Relaxed structures: Ru3AuAl4

In Ru3AuAl4, one Al atom in 16 (next to 6 Al and 8 Ru) was replaced by Si, Ga or Ge. All runs used one cell of 32 atoms, in which the atoms and the lattice relaxed.

Si substituting for Al (next to 6 Al and 8 Ru) in Ru3AuAl4 (Pmmm), 1 in 16, relaxed in r2SCAN:
{"group": "Fmmm", "cell": {"a": 8.375, "b": 12.321, "c": 16.926}, "sites": [["Al", "4b", 0, 0, 0.5], ["Al", "8c", 0, 0.25, 0.25], ["Al", "8h", 0, 0.2461, 0.5], ["Al", "8i", 0, 0, 0.2494], ["Al", "16j", 0.25, 0.25, 0.1153], ["Al", "16n", 0.2487, 0, 0.3828], ["Au", "16k", 0.25, 0.1255, 0.25], ["Ru", "16m", 0, 0.1236, 0.1283], ["Ru", "16m", 0, 0.1252, 0.3706], ["Ru", "16o", 0.2434, 0.1226, 0], ["Si", "4a", 0, 0, 0]]}

Si substituting for Al (next to 6 Al and 8 Ru) in Ru3AuAl4 (Pmmm), 1 in 16, relaxed in PBEsol:
{"group": "Fmmm", "cell": {"a": 8.359, "b": 12.297, "c": 16.885}, "sites": [["Al", "4b", 0, 0, 0.5], ["Al", "8c", 0, 0.25, 0.25], ["Al", "8h", 0, 0.2461, 0.5], ["Al", "8i", 0, 0, 0.2494], ["Al", "16j", 0.25, 0.25, 0.1155], ["Al", "16n", 0.2485, 0, 0.3825], ["Au", "16k", 0.25, 0.1256, 0.25], ["Ru", "16m", 0, 0.1236, 0.1282], ["Ru", "16m", 0, 0.1252, 0.3706], ["Ru", "16o", 0.2432, 0.1225, 0], ["Si", "4a", 0, 0, 0]]}

Si substituting for Al (next to 6 Al and 8 Ru) in Ru3AuAl4 (Pmmm), 1 in 16, relaxed in HSE06:
{"group": "Fmmm", "cell": {"a": 8.342, "b": 12.286, "c": 16.895}, "sites": [["Al", "4b", 0, 0, 0.5], ["Al", "8c", 0, 0.25, 0.25], ["Al", "8h", 0, 0.2461, 0.5], ["Al", "8i", 0, 0, 0.2495], ["Al", "16j", 0.25, 0.25, 0.1145], ["Al", "16n", 0.2487, 0, 0.3836], ["Au", "16k", 0.25, 0.1254, 0.25], ["Ru", "16m", 0, 0.1236, 0.1288], ["Ru", "16m", 0, 0.1251, 0.3702], ["Ru", "16o", 0.2434, 0.1226, 0], ["Si", "4a", 0, 0, 0]]}

Ga substituting for Al (next to 6 Al and 8 Ru) in Ru3AuAl4 (Pmmm), 1 in 16, relaxed in r2SCAN:
{"group": "Fmmm", "cell": {"a": 8.399, "b": 12.357, "c": 16.955}, "sites": [["Al", "4b", 0, 0, 0.5], ["Al", "8c", 0, 0.25, 0.25], ["Al", "8h", 0, 0.248, 0.5], ["Al", "8i", 0, 0, 0.2499], ["Al", "16j", 0.25, 0.25, 0.1156], ["Al", "16n", 0.2491, 0, 0.3838], ["Au", "16k", 0.25, 0.1251, 0.25], ["Ga", "4a", 0, 0, 0], ["Ru", "16m", 0, 0.1249, 0.3699], ["Ru", "16m", 0, 0.1252, 0.1302], ["Ru", "16o", 0.2489, 0.1248, 0]]}

Ga substituting for Al (next to 6 Al and 8 Ru) in Ru3AuAl4 (Pmmm), 1 in 16, relaxed in PBEsol:
{"group": "Fmmm", "cell": {"a": 8.379, "b": 12.335, "c": 16.911}, "sites": [["Al", "4b", 0, 0, 0.5], ["Al", "8c", 0, 0.25, 0.25], ["Al", "8h", 0, 0.2481, 0.5], ["Al", "8i", 0, 0, 0.2499], ["Al", "16j", 0.25, 0.25, 0.1158], ["Al", "16n", 0.2492, 0, 0.3836], ["Au", "16k", 0.25, 0.1251, 0.25], ["Ga", "4a", 0, 0, 0], ["Ru", "16m", 0, 0.125, 0.37], ["Ru", "16m", 0, 0.1251, 0.1301], ["Ru", "16o", 0.2487, 0.1247, 0]]}

Ga substituting for Al (next to 6 Al and 8 Ru) in Ru3AuAl4 (Pmmm), 1 in 16, relaxed in HSE06:
{"group": "Fmmm", "cell": {"a": 8.368, "b": 12.327, "c": 16.923}, "sites": [["Al", "4b", 0, 0, 0.5], ["Al", "8c", 0, 0.25, 0.25], ["Al", "8h", 0, 0.2483, 0.5], ["Al", "8i", 0, 0, 0.25], ["Al", "16j", 0.25, 0.25, 0.115], ["Al", "16n", 0.2492, 0, 0.3846], ["Au", "16k", 0.25, 0.1251, 0.25], ["Ga", "4a", 0, 0, 0], ["Ru", "16m", 0, 0.1249, 0.3696], ["Ru", "16m", 0, 0.1253, 0.1307], ["Ru", "16o", 0.2493, 0.1249, 0]]}

Ge substituting for Al (next to 6 Al and 8 Ru) in Ru3AuAl4 (Pmmm), 1 in 16, relaxed in r2SCAN:
{"group": "Fmmm", "cell": {"a": 8.392, "b": 12.345, "c": 16.958}, "sites": [["Al", "4b", 0, 0, 0.5], ["Al", "8c", 0, 0.25, 0.25], ["Al", "8h", 0, 0.2456, 0.5], ["Al", "8i", 0, 0, 0.2497], ["Al", "16j", 0.25, 0.25, 0.1155], ["Al", "16n", 0.2473, 0, 0.3824], ["Au", "16k", 0.25, 0.1255, 0.25], ["Ge", "4a", 0, 0, 0], ["Ru", "16m", 0, 0.1244, 0.1293], ["Ru", "16m", 0, 0.1252, 0.3704], ["Ru", "16o", 0.2453, 0.1234, 0]]}

Ge substituting for Al (next to 6 Al and 8 Ru) in Ru3AuAl4 (Pmmm), 1 in 16, relaxed in PBEsol:
{"group": "Fmmm", "cell": {"a": 8.375, "b": 12.319, "c": 16.914}, "sites": [["Al", "4b", 0, 0, 0.5], ["Al", "8c", 0, 0.25, 0.25], ["Al", "8h", 0, 0.2457, 0.5], ["Al", "8i", 0, 0, 0.2496], ["Al", "16j", 0.25, 0.25, 0.1157], ["Al", "16n", 0.2473, 0, 0.3822], ["Au", "16k", 0.25, 0.1256, 0.25], ["Ge", "4a", 0, 0, 0], ["Ru", "16m", 0, 0.1244, 0.1292], ["Ru", "16m", 0, 0.1252, 0.3705], ["Ru", "16o", 0.2452, 0.1234, 0]]}

Ge substituting for Al (next to 6 Al and 8 Ru) in Ru3AuAl4 (Pmmm), 1 in 16, relaxed in HSE06:
{"group": "Fmmm", "cell": {"a": 8.359, "b": 12.309, "c": 16.927}, "sites": [["Al", "4b", 0, 0, 0.5], ["Al", "8c", 0, 0.25, 0.25], ["Al", "8h", 0, 0.2456, 0.5], ["Al", "8i", 0, 0, 0.2497], ["Al", "16j", 0.25, 0.25, 0.1148], ["Al", "16n", 0.2474, 0, 0.3833], ["Au", "16k", 0.25, 0.1255, 0.25], ["Ge", "4a", 0, 0, 0], ["Ru", "16m", 0, 0.1244, 0.1298], ["Ru", "16m", 0, 0.1251, 0.37], ["Ru", "16o", 0.2454, 0.1235, 0]]}
